Relaxed structures: Ni

In pure Ni, one Ni atom in 27 was replaced by Fe, Co or Zn. All runs used one cell of 27 atoms, in which the atoms and the lattice relaxed.

Fe substituting for Ni in Ni (Fm-3m), 1 in 27, spin-polarized, relaxed in PBEsol (VASP):
{"group": "Fm-3m", "cell": {"a": 10.396}, "sites": [["Fe", "4a", 0, 0, 0], ["Ni", "24e", 0, 0, 0.3334], ["Ni", "32f", 0.1667, 0.1667, 0.3333], ["Ni", "48h", 0, 0.1663, 0.1663]]}

Co substituting for Ni in Ni (Fm-3m), 1 in 27, spin-polarized, relaxed in PBEsol (VASP):
{"group": "Fm-3m", "cell": {"a": 10.387}, "sites": [["Co", "4a", 0, 0, 0], ["Ni", "24e", 0, 0, 0.3335], ["Ni", "32f", 0.1666, 0.1666, 0.3334], ["Ni", "48h", 0, 0.1661, 0.1661]]}
